Monoclinic La3Mn2Sn7 from first principles

The starting structure is that of Ce3Ni2Sn7 (Cmmm), with Ni replaced by Mn, and Ce replaced by La.

VASP relaxed the atoms and the lattice in PBE, with PBE PAW potentials (Mn_pv, Sn_d, La), a 520 eV cutoff, Gaussian smearing of 0.1 eV and 4×4×2 k-points along the computed cell's own vectors. The spins are collinear and spin–orbit coupling is left out, so no moment has an orbital part. An atom's moment is the part within a sphere round it, so the atoms' moments needn't add up to the cell's. In a test, such moments on V to Ni lay typically 0.2 to 0.4 μB from measured ordered moments. In a test, a search of spin orders like the one below ended with antiparallel spins for three in four known antiferromagnets, and with parallel ones for seven in eight ferromagnets.

Computing times, on virtual CPUs of a shared server
Method | k-points | Work | Runs | Total CPU time
PBE (VASP) | 4×4×2 | 1 cell of 24 atoms, relaxed | 10 | 21 h
A total includes any relaxation, mostly from another method's geometry, and further runs for band edges, spin states, other properties or references, whose cells and meshes can differ.

The PBE formation energy is against the pure elements, each relaxed by the same method, and has no fitted corrections. In a test on known compounds, such values lay typically 0.05 eV per atom from measured enthalpies, and over 0.18 in one case of ten. It doesn't show whether the crystal is stable against other compounds.

Net spin moment of the 24-atom cell: PBE gives 0.00 μB
Formation energy: PBE gives −0.452 eV/atom
Volume: PBE gives 26.34 Å³ per atom

In PBE the state given has antiparallel spins that cancel, and no gap or one of under 0.1 eV. Its spins started with sizes of 4 μB on Mn. The cell was doubled to hold this order. The crystal was first relaxed from a start with parallel spins, and two other patterns of signs were then tried at that geometry. The lower lay 23 meV per atom of Mn below the first state, so it was relaxed in its turn and is the one given. The first had parallel spins, with a net moment of 10.28 μB for this cell. An order that wasn't tried may lie lower. The relaxation kept the symmetry of the atoms and their starting spins. Any distortions of under 0.02 Å were then averaged out. The crystal started in the space group Cmmm and ended in P2/m. That change may belong to this one state at 0 K, and need not be seen in a sample.

The crystal is monoclinic (P2/m). Its 24-atom cell in fractional coordinates:
a, b, c = 6.712, 6.712, 14.226 Å; α, β, γ = 83.34°, 83.34°, 89.88°
Mn 0.5622 0.0622 0.7466
Mn 0.4378 0.9378 0.2534
Mn 0.0622 0.5622 0.7466
Mn 0.9378 0.4378 0.2534
Sn 0 0 0
Sn 0.7937 0.7937 0.8238
Sn 0.7063 0.7063 0.1762
Sn 0.7065 0.2065 0.1773
Sn 0.2935 0.7935 0.8227
Sn 0.6085 0.1085 0.5621
Sn 0.3915 0.8915 0.4379
Sn 0.5 0.5 0
Sn 0.2937 0.2937 0.8238
Sn 0.2063 0.2063 0.1762
Sn 0.2065 0.7065 0.1773
Sn 0.7935 0.2935 0.8227
Sn 0.1085 0.6085 0.5621
Sn 0.8915 0.3915 0.4379
La 0.5 0 0
La 0.908 0.908 0.3678
La 0.592 0.592 0.6322
La 0 0.5 0
La 0.408 0.408 0.3678
La 0.092 0.092 0.6322

Spin moments in μB, in the same order of atoms:
PBE: 2.82 −2.82 −2.82 2.82 0.00 0.00 0.00 0.00 0.00 −0.02 0.02 0.00 0.00 0.00 0.00 0.00 0.02 −0.02 0.00 0.00 0.00 0.00 0.00 0.00